Relaxed structures: CsScTl2Cl6

In CsScTl2Cl6, one Cs atom in 4 was replaced by Rb or Ba. All runs used one cell of 40 atoms, in which the atoms and the lattice relaxed.

CsScTl2Cl6 (R3), relaxed in PBEsol:
{"group": "R3", "cell": {"a": 7.681, "c": 19.699}, "sites": [["Cl", "9b", 0.0754, 0.3859, 0.1117], ["Cl", "9b", 0.083, 0.6772, 0.2593], ["Cs", "3a", 0, 0, 0.0004], ["Sc", "3a", 0, 0, 0.5133], ["Tl", "3a", 0, 0, 0.2017], ["Tl", "3a", 0, 0, 0.7172]]}

CsScTl2Cl6 (R3), relaxed in r2SCAN:
{"group": "R3", "cell": {"a": 7.843, "c": 19.534}, "sites": [["Cl", "9b", 0.0815, 0.3876, 0.1098], ["Cl", "9b", 0.0838, 0.6735, 0.2592], ["Cs", "3a", 0, 0, 0.9993], ["Sc", "3a", 0, 0, 0.5123], ["Tl", "3a", 0, 0, 0.2061], ["Tl", "3a", 0, 0, 0.7211]]}

Rb substituting for Cs in CsScTl2Cl6 (R3), 1 in 4, relaxed in PBEsol:
{"group": "R3", "cell": {"a": 15.334, "c": 19.547}, "sites": [["Cl", "9b", 0.0352, 0.3446, 0.8869], ["Cl", "9b", 0.0372, 0.7037, 0.7434], ["Cl", "9b", 0.0424, 0.2056, 0.7394], ["Cl", "9b", 0.0424, 0.8536, 0.8914], ["Cl", "9b", 0.1314, 0.0073, 0.4054], ["Cl", "9b", 0.1406, 0.1303, 0.5538], ["Cl", "9b", 0.1522, 0.6939, 0.8914], ["Cl", "9b", 0.171, 0.4647, 0.7419], ["Cs", "9b", 0.1654, 0.3334, 0.3321], ["Rb", "3a", 0, 0, 0], ["Sc", "3a", 0, 0, 0.4857], ["Sc", "9b", 0.0006, 0.5001, 0.4877], ["Tl", "3a", 0, 0, 0.2805], ["Tl", "3a", 0, 0, 0.7962], ["Tl", "9b", 0.0016, 0.5009, 0.796], ["Tl", "9b", 0.1663, 0.8289, 0.6158]]}

Rb substituting for Cs in CsScTl2Cl6 (R3), 1 in 4, relaxed in r2SCAN:
{"group": "R3", "cell": {"a": 15.665, "c": 19.276}, "sites": [["Cl", "9b", 0.0032, 0.6307, 0.4122], ["Cl", "9b", 0.0358, 0.3456, 0.8882], ["Cl", "9b", 0.0439, 0.2093, 0.7381], ["Cl", "9b", 0.0472, 0.8598, 0.8939], ["Cl", "9b", 0.1297, 0.007, 0.4039], ["Cl", "9b", 0.1393, 0.1279, 0.5551], ["Cl", "9b", 0.1496, 0.6974, 0.8966], ["Cl", "9b", 0.1761, 0.466, 0.7431], ["Cs", "9b", 0.1651, 0.3334, 0.3334], ["Rb", "3a", 0, 0, 0.0003], ["Sc", "3a", 0, 0, 0.4858], ["Sc", "9b", 0.0011, 0.5, 0.4895], ["Tl", "3a", 0, 0, 0.2742], ["Tl", "3a", 0, 0, 0.7893], ["Tl", "9b", 0.002, 0.501, 0.7903], ["Tl", "9b", 0.1654, 0.8262, 0.6115]]}

Ba substituting for Cs in CsScTl2Cl6 (R3), 1 in 4, spin-polarized, relaxed in PBEsol:
{"group": "R3", "cell": {"a": 15.293, "c": 19.327}, "sites": [["Ba", "3a", 0, 0, 0.9973], ["Cl", "9b", 0.0114, 0.6371, 0.4163], ["Cl", "9b", 0.0244, 0.3408, 0.8829], ["Cl", "9b", 0.0427, 0.2109, 0.7345], ["Cl", "9b", 0.0505, 0.8751, 0.8962], ["Cl", "9b", 0.1351, 0.0167, 0.4022], ["Cl", "9b", 0.1423, 0.1308, 0.5539], ["Cl", "9b", 0.1495, 0.7011, 0.8994], ["Cl", "9b", 0.188, 0.477, 0.7434], ["Cs", "9b", 0.0061, 0.4992, 0.9985], ["Sc", "3a", 0, 0, 0.4843], ["Sc", "9b", 0.0033, 0.4987, 0.4898], ["Tl", "3a", 0, 0, 0.2762], ["Tl", "3a", 0, 0, 0.7814], ["Tl", "9b", 0.002, 0.5062, 0.7953], ["Tl", "9b", 0.1591, 0.8224, 0.6138]]}
